Computed properties of ZnGaPO (Pmc21)

ZnGaPO was modelled from ZnInNO (Pmc21) by replacing N by P, then replacing In by Ga.

Method
We optimised the atoms and lattice with plane-wave r2SCAN in VASP, keeping the symmetry. We then ran WC (GPAW) on the result. For comparison we relaxed it with PBEsol (VASP) and the machine-learned potential MACE-MPA-0.

Computing times, on virtual CPUs of a shared Intel Xeon server
Method | k-points | One run
r2SCAN (VASP) | 10×6×7 | not given
PBEsol (VASP) | 10×6×7 | not given
WC (GPAW) | 10×6×7 | 12 min on 2 CPUs
revTPSS (VASP) | 10×6×7 | not given
HSE06 (VASP) | 10×6×6 | not given
MACE-MPA-0 | n/a | under 1 s on 1 CPU
One run is the wall time to compute the 8-atom cell from scratch, at fixed geometry with those k-points, plus any analysis of its bands, orbitals and charges, which differs between methods. HSE06 (VASP) takes its exact exchange from every second k-point along each axis.

The formation energy's elemental references include orthorhombic P. Optical values are for the mean permittivity over polarisations, from direct transitions, broadened by 0.1 eV or more, and lack excitons, local fields and phonons. They have a k-mesh of their own (14×10×10), which can leave them a few per cent off. Free electrons have Gaussian fillings of 0.2 eV here, and an assumed damping of 0.1 eV. In tests on transparent crystals, the index at 589 nm was typically 11% too high in PBEsol and 6% too high in r2SCAN. In tests on known metals, the reflectance of orange or red light was typically 5 points off, but up to 30 in coloured ones such as copper and gold. In tests on known crystals, the index and extinction at 193 nm were typically 0.1 off, and at times 0.6. The density of states is a broadened average over interpolated bands, and can be 20% or more from the value at the Fermi level itself.

Structure
The crystal is orthorhombic (Pmc21). Its primitive cell in extended XYZ format, in Å:
8
Lattice="3.6108 0 0 0 5.945 0 0 0 5.8275" pbc="T T T"
P 1.805 1.843 5.114
P 1.805 4.102 2.2
O 0 1.044 2.285
O 0 4.901 5.199
Zn 0 0.84 0.241
Zn 0 5.105 3.155
Ga 1.805 1.879 2.814
Ga 1.805 4.066 5.727

Stability
At 0 K, MACE-MPA-0 finds no imaginary vibration in a supercell of 64 atoms.

Properties
Property | Method and value
Formation energy (eV/atom) | r2SCAN gives −0.894, PBEsol gives −0.784, MACE-MPA-0 gives −0.893
Volume per atom (Å³) | r2SCAN gives 15.64, PBEsol gives 15.54, MACE-MPA-0 gives 16.14
Reflectance at 589 nm (%) | r2SCAN gives 23.5, PBEsol gives 25.8
Refractive index at 589 nm | r2SCAN gives 2.82, PBEsol gives 2.93
Extinction coefficient at 193 nm | r2SCAN gives 2.11, PBEsol gives 2.22
Bulk modulus (GPa) | MACE-MPA-0 gives 96
Density of states within 0.4 eV of E_F (states/eV per atom) | r2SCAN gives 0.09, PBEsol gives 0.14, WC gives 0.13

It has no band gap in r2SCAN.